Relaxed structures: NbB2

In NbB2, every B atom was replaced by C, Al or P. Each began in the structure of NbB2, and the atoms and the lattice relaxed within its symmetry.

NbC2 (P6/mmm), unstable to distortion according to a learned potential, relaxed in PBE (GPAW):
{"group": "P6/mmm", "cell": {"a": 3.17, "c": 3.098}, "sites": [["C", "2d", "1/3", "2/3", 0.5], ["Nb", "1a", 0, 0, 0]]}

NbC2 (P6/mmm), unstable to distortion according to a learned potential, relaxed in r2SCAN+D3(BJ) (our DFT code):
{"group": "P6/mmm", "cell": {"a": 3.173, "c": 3.078}, "sites": [["C", "2d", "1/3", "2/3", 0.5], ["Nb", "1a", 0, 0, 0]]}

NbAl2 (P6/mmm), relaxed in r2SCAN (our DFT code):
{"group": "P6/mmm", "cell": {"a": 4.462, "c": 2.815}, "sites": [["Al", "2d", "1/3", "2/3", 0.5], ["Nb", "1a", 0, 0, 0]]}

NbAl2 (P6/mmm), relaxed in PBE (GPAW):
{"group": "P6/mmm", "cell": {"a": 4.484, "c": 2.823}, "sites": [["Al", "2d", "1/3", "2/3", 0.5], ["Nb", "1a", 0, 0, 0]]}

NbAl2 (P6/mmm), relaxed in r2SCAN+D3(BJ) (our DFT code):
{"group": "P6/mmm", "cell": {"a": 4.436, "c": 2.803}, "sites": [["Al", "2d", "1/3", "2/3", 0.5], ["Nb", "1a", 0, 0, 0]]}

NbP2 (P6/mmm), unstable to distortion according to a learned potential, relaxed in PBE (GPAW):
{"group": "P6/mmm", "cell": {"a": 4.161, "c": 2.97}, "sites": [["Nb", "1a", 0, 0, 0], ["P", "2d", "1/3", "2/3", 0.5]]}

NbP2 (P6/mmm), unstable to distortion according to a learned potential, relaxed in r2SCAN+D3(BJ) (our DFT code):
{"group": "P6/mmm", "cell": {"a": 4.116, "c": 2.956}, "sites": [["Nb", "1a", 0, 0, 0], ["P", "2d", "1/3", "2/3", 0.5]]}

NbC2 (P6/mmm), held on the lattice of NbB2, relaxed in PBE (GPAW):
{"group": "P6/mmm", "cell": {"a": 3.106, "c": 3.32}, "sites": [["C", "2d", "1/3", "2/3", 0.5], ["Nb", "1a", 0, 0, 0]]}

NbC2 (P6/mmm), held on the lattice of NbB2, relaxed in r2SCAN+D3(BJ) (our DFT code):
{"group": "P6/mmm", "cell": {"a": 3.091, "c": 3.305}, "sites": [["C", "2d", "1/3", "2/3", 0.5], ["Nb", "1a", 0, 0, 0]]}
